Relaxed structures: Ti2CS

Hydrostatic pressure was applied to Ti2CS. The atoms and the lattice relaxed at each pressure.

Ti2CS (P63/mmc), relaxed in LDA (VASP):
{"group": "P6_3/mmc", "cell": {"a": 3.147, "c": 11.071}, "sites": [["C", "2a", 0, 0, 0], ["S", "2d", "1/3", "2/3", 0.75], ["Ti", "4f", "1/3", "2/3", 0.0999]]}

Ti2CS (P63/mmc), relaxed in vdW-DF-cx (SIESTA):
{"group": "P6_3/mmc", "cell": {"a": 3.185, "c": 11.205}, "sites": [["C", "2a", 0, 0, 0], ["S", "2d", "1/3", "2/3", 0.75], ["Ti", "4f", "1/3", "2/3", 0.0993]]}

Ti2CS (P63/mmc), at 2.5 GPa, relaxed in PBEsol (our DFT code):
{"group": "P6_3/mmc", "cell": {"a": 3.153, "c": 11.099}, "sites": [["C", "2a", 0, 0, 0], ["S", "2d", "1/3", "2/3", 0.75], ["Ti", "4f", "1/3", "2/3", 0.0999]]}

Ti2CS (P63/mmc), at 2.5 GPa, relaxed in LDA (VASP):
{"group": "P6_3/mmc", "cell": {"a": 3.134, "c": 11.031}, "sites": [["C", "2a", 0, 0, 0], ["S", "2d", "1/3", "2/3", 0.75], ["Ti", "4f", "1/3", "2/3", 0.1001]]}

Ti2CS (P63/mmc), at 2.5 GPa, relaxed in r2SCAN (our DFT code):
{"group": "P6_3/mmc", "cell": {"a": 3.188, "c": 11.179}, "sites": [["C", "2a", 0, 0, 0], ["S", "2d", "1/3", "2/3", 0.75], ["Ti", "4f", "1/3", "2/3", 0.0992]]}

Ti2CS (P63/mmc), at 5 GPa, relaxed in PBEsol (our DFT code):
{"group": "P6_3/mmc", "cell": {"a": 3.139, "c": 11.06}, "sites": [["C", "2a", 0, 0, 0], ["S", "2d", "1/3", "2/3", 0.75], ["Ti", "4f", "1/3", "2/3", 0.1001]]}

Ti2CS (P63/mmc), at 5 GPa, relaxed in LDA (VASP):
{"group": "P6_3/mmc", "cell": {"a": 3.122, "c": 10.995}, "sites": [["C", "2a", 0, 0, 0], ["S", "2d", "1/3", "2/3", 0.75], ["Ti", "4f", "1/3", "2/3", 0.1003]]}

Ti2CS (P63/mmc), at 5 GPa, relaxed in r2SCAN (our DFT code):
{"group": "P6_3/mmc", "cell": {"a": 3.175, "c": 11.137}, "sites": [["C", "2a", 0, 0, 0], ["S", "2d", "1/3", "2/3", 0.75], ["Ti", "4f", "1/3", "2/3", 0.0994]]}

Ti2CS (P63/mmc), at 10 GPa, relaxed in PBEsol (our DFT code):
{"group": "P6_3/mmc", "cell": {"a": 3.115, "c": 10.988}, "sites": [["C", "2a", 0, 0, 0], ["S", "2d", "1/3", "2/3", 0.75], ["Ti", "4f", "1/3", "2/3", 0.1005]]}

Ti2CS (P63/mmc), at 10 GPa, relaxed in LDA (VASP):
{"group": "P6_3/mmc", "cell": {"a": 3.099, "c": 10.927}, "sites": [["C", "2a", 0, 0, 0], ["S", "2d", "1/3", "2/3", 0.75], ["Ti", "4f", "1/3", "2/3", 0.1006]]}

Ti2CS (P63/mmc), at 10 GPa, relaxed in r2SCAN (our DFT code):
{"group": "P6_3/mmc", "cell": {"a": 3.15, "c": 11.059}, "sites": [["C", "2a", 0, 0, 0], ["S", "2d", "1/3", "2/3", 0.75], ["Ti", "4f", "1/3", "2/3", 0.0999]]}

Ti2CS (P63/mmc), at 10 GPa, relaxed in vdW-DF-cx (SIESTA):
{"group": "P6_3/mmc", "cell": {"a": 3.132, "c": 11.051}, "sites": [["C", "2a", 0, 0, 0], ["S", "2d", "1/3", "2/3", 0.75], ["Ti", "4f", "1/3", "2/3", 0.1002]]}
